Relaxed structures: KBS2

In KBS2, one K atom in 6 was replaced by Na, Rb or Cs. All runs used one cell of 24 atoms, in which the atoms and the lattice relaxed.

KBS2 (R-3c), relaxed in PBEsol (GPAW):
{"group": "R-3c", "cell": {"a": 15.5, "c": 8.354}, "sites": [["B", "18e", 0, 0.1158, 0.25], ["K", "18e", 0, 0.4521, 0.25], ["S", "18e", 0, 0.1203, 0.75], ["S", "18e", 0, 0.2301, 0.25]]}

Na substituting for K in KBS2 (R-3c), 1 in 6, relaxed in HSE06 (VASP):
24
Lattice="0 -0.0128 -8.4229 -7.9706 -4.4531 -2.8146 0 8.8933 -2.7938" pbc="T T T"
S -6.208 1.355 -11.895
B -7.088 2.888 -11.904
S -6.117 4.431 -11.926
K -3.579 5.991 -10.523
S -1.79 3.069 -10.325
B -7.088 -2.92 -9.153
S -6.208 -1.387 -9.162
K -4.362 1.562 -9.093
S -0.938 7.27 -9.06
S -7.073 2.832 -7.823
B -6.213 4.437 -7.714
S -4.452 4.437 -7.714
Na -0.404 4.437 -7.714
S -0.938 1.604 -6.368
K -7.294 -0.01 -6.317
S -3.562 -0.01 -6.317
B -1.795 -0.01 -6.317
S -1.79 5.806 -5.103
B -0.922 7.343 -5.004
K -3.579 2.883 -4.905
S -7.073 -2.851 -4.811
K -4.362 -1.581 -3.541
S -1.89 -0.003 -2.106
B -0.922 1.544 -2.002

Na substituting for K in KBS2 (R-3c), 1 in 6, relaxed in PBEsol (GPAW):
24
Lattice="0 -0.0119 -8.1355 -7.861 -4.4016 -2.718 0 8.7913 -2.6995" pbc="T T T"
S -6.096 1.294 -11.494
B -6.975 2.835 -11.496
S -6.002 4.381 -11.519
K -3.521 5.938 -10.188
S -1.789 3.081 -9.965
B -6.975 -2.864 -8.843
S -6.096 -1.324 -8.845
K -4.305 1.545 -8.793
S -0.94 7.166 -8.734
S -6.954 2.779 -7.581
B -6.091 4.387 -7.451
S -4.323 4.387 -7.451
Na -0.472 4.387 -7.451
S -0.94 1.608 -6.169
K -7.186 -0.009 -6.102
S -3.575 -0.009 -6.102
B -1.801 -0.009 -6.102
S -1.789 5.693 -4.937
B -0.917 7.237 -4.843
K -3.521 2.836 -4.715
S -6.954 -2.797 -4.622
K -4.305 -1.563 -3.41
S -1.888 -0.003 -2.034
B -0.917 1.548 -1.924

Na substituting for K in KBS2 (R-3c), 1 in 6, relaxed in r2SCAN (VASP):
24
Lattice="0 -0.0193 -8.2431 -7.9278 -4.4307 -2.758 0 8.842 -2.7272" pbc="T T T"
B -7.04 2.847 -11.652
S -6.069 4.397 -11.667
S -6.162 1.31 -11.647
K -3.541 5.948 -10.319
S -1.79 3.072 -10.086
B -7.04 -2.895 -8.956
S -6.162 -1.358 -8.961
K -4.355 1.534 -8.909
S -0.939 7.211 -8.863
S -7.025 2.8 -7.668
B -6.156 4.406 -7.546
S -4.393 4.406 -7.546
Na -0.464 4.406 -7.546
K -7.232 -0.014 -6.182
S -3.575 -0.015 -6.182
B -1.805 -0.015 -6.182
S -0.939 1.602 -6.229
S -1.79 5.741 -5.006
B -0.922 7.283 -4.901
K -3.541 2.865 -4.772
S -7.025 -2.829 -4.696
K -4.355 -1.563 -3.456
S -1.891 -0.005 -2.061
B -0.922 1.55 -1.948

Rb substituting for K in KBS2 (R-3c), 1 in 6, relaxed in HSE06 (VASP):
24
Lattice="0 0.0145 -8.7311 -7.863 -4.5543 -2.9027 0 9.1231 -2.9258" pbc="T T T"
S -6.054 1.502 -12.41
B -6.942 3.03 -12.408
S -5.977 4.58 -12.377
K -3.56 6.207 -10.908
S -0.903 7.527 -9.558
K -4.318 1.652 -9.477
B -6.942 -2.993 -9.42
S -6.054 -1.466 -9.418
S -6.949 2.96 -7.99
B -6.092 4.572 -8.011
S -4.325 4.572 -8.011
Rb -0.803 4.572 -8.011
K -7.114 0.011 -6.548
S -3.53 0.011 -6.548
B -1.764 0.011 -6.548
S -0.903 1.618 -6.465
S -6.949 -2.939 -5.106
K -3.56 2.938 -5.115
B -0.912 7.578 -5.075
S -1.799 6.052 -5.037
K -4.318 -1.63 -3.62
S -1.799 3.079 -2.255
S -1.876 0.004 -2.183
B -0.912 1.553 -2.217

Rb substituting for K in KBS2 (R-3c), 1 in 6, relaxed in PBEsol (GPAW):
24
Lattice="0 0.0058 -8.4439 -7.7717 -4.4917 -2.8116 0 8.9892 -2.8207" pbc="T T T"
S -5.947 1.415 -12.006
B -6.841 2.948 -12.008
S -5.874 4.502 -11.965
K -3.518 6.096 -10.534
S -0.897 7.384 -9.273
K -4.274 1.613 -9.16
B -6.841 -2.933 -9.102
S -5.947 -1.401 -9.104
S -6.863 2.883 -7.729
B -6.003 4.499 -7.743
S -4.229 4.499 -7.743
Rb -0.783 4.499 -7.743
K -7.035 0.004 -6.333
S -3.535 0.004 -6.333
B -1.761 0.004 -6.333
S -0.897 1.613 -6.214
K -3.518 2.902 -4.952
S -6.863 -2.874 -4.936
S -1.813 5.906 -4.867
B -0.923 7.437 -4.901
K -4.274 -1.604 -3.506
S -1.813 3.086 -2.176
S -1.889 0.001 -2.111
B -0.923 1.555 -2.141

Rb substituting for K in KBS2 (R-3c), 1 in 6, relaxed in r2SCAN (VASP):
24
Lattice="0 0.0085 -8.552 -7.8314 -4.526 -2.8462 0 9.0604 -2.8596" pbc="T T T"
S -6.004 1.454 -12.162
B -6.897 2.983 -12.162
S -5.933 4.541 -12.12
K -3.535 6.13 -10.669
S -0.894 7.459 -9.389
K -4.315 1.609 -9.275
B -6.897 -2.962 -9.218
S -6.004 -1.433 -9.218
S -6.926 2.921 -7.835
B -6.061 4.537 -7.844
S -4.291 4.537 -7.844
Rb -0.803 4.537 -7.844
K -7.073 0.006 -6.414
S -3.534 0.006 -6.414
B -1.764 0.006 -6.414
S -0.894 1.614 -6.298
S -6.926 -2.908 -4.993
K -3.535 2.944 -5.018
B -0.927 7.505 -4.968
S -1.816 5.977 -4.93
K -4.315 -1.597 -3.553
B -0.927 1.559 -2.168
S -1.816 3.087 -2.205
S -1.889 0.002 -2.138

Cs substituting for K in KBS2 (R-3c), 1 in 6, relaxed in HSE06 (VASP):
24
Lattice="0 -0.0053 -8.8865 -7.9533 -4.5362 -2.9645 0 9.0671 -2.9575" pbc="T T T"
S -6.06 1.453 -12.734
B -6.944 2.984 -12.718
S -5.974 4.527 -12.587
K -3.571 6.142 -11.062
S -0.805 7.487 -9.941
K -4.411 1.623 -9.663
B -6.944 -2.998 -9.499
S -6.06 -1.466 -9.483
S -7.117 2.916 -8.188
B -6.259 4.53 -8.144
S -4.491 4.53 -8.144
Cs -0.828 4.53 -8.144
K -7.26 -0.004 -6.665
S -3.436 -0.004 -6.665
B -1.671 -0.004 -6.665
S -0.805 1.573 -6.346
K -3.571 2.917 -5.225
S -7.117 -2.924 -5.142
S -1.884 5.999 -5.077
B -0.99 7.519 -5.147
K -4.411 -1.631 -3.667
B -0.99 1.546 -2.253
S -1.884 3.065 -2.324
S -1.954 -0.001 -2.222

Cs substituting for K in KBS2 (R-3c), 1 in 6, relaxed in PBEsol (GPAW):
24
Lattice="0 -0.0579 -8.5788 -7.8611 -4.4789 -2.8885 0 8.8999 -2.8018" pbc="T T T"
B -6.837 2.836 -12.286
S -5.862 4.378 -12.124
K -3.527 5.963 -10.626
S -0.788 7.297 -9.652
K -4.372 1.532 -9.318
B -6.837 -2.98 -9.161
S -5.955 -1.44 -9.156
S -7.036 2.792 -7.928
B -6.174 4.406 -7.835
S -4.399 4.406 -7.835
Cs -0.811 4.406 -7.835
K -7.18 -0.043 -6.434
S -3.431 -0.043 -6.434
B -1.658 -0.043 -6.434
S -0.788 1.516 -6.018
K -3.527 2.85 -5.044
S -7.036 -2.879 -4.94
S -1.902 5.809 -4.869
B -1.005 7.335 -4.935
S -5.955 1.353 -3.712
K -4.372 -1.618 -3.55
B -1.005 1.536 -2.156
S -1.902 3.061 -2.222
S -1.973 -0.014 -2.145

Cs substituting for K in KBS2 (R-3c), 1 in 6, relaxed in r2SCAN (VASP):
24
Lattice="0 -0.0695 -8.7013 -7.9315 -4.5165 -2.9355 0 8.9635 -2.8302" pbc="T T T"
B -6.89 2.852 -12.466
S -5.917 4.395 -12.292
K -3.539 5.98 -10.768
S -0.772 7.36 -9.788
K -4.426 1.515 -9.449
B -6.89 -3.026 -9.287
S -6.012 -1.487 -9.272
S -7.122 2.817 -8.065
B -6.255 4.43 -7.941
S -4.483 4.43 -7.941
Cs -0.833 4.43 -7.941
K -7.239 -0.052 -6.526
S -3.418 -0.052 -6.526
B -1.648 -0.052 -6.526
S -0.772 1.5 -6.094
K -3.539 2.879 -5.114
S -7.122 -2.921 -4.987
B -1.021 7.393 -5.005
S -1.917 5.871 -4.934
S -6.012 1.383 -3.779
K -4.426 -1.619 -3.603
S -1.985 -0.017 -2.175
B -1.021 1.536 -2.176
S -1.917 3.058 -2.247
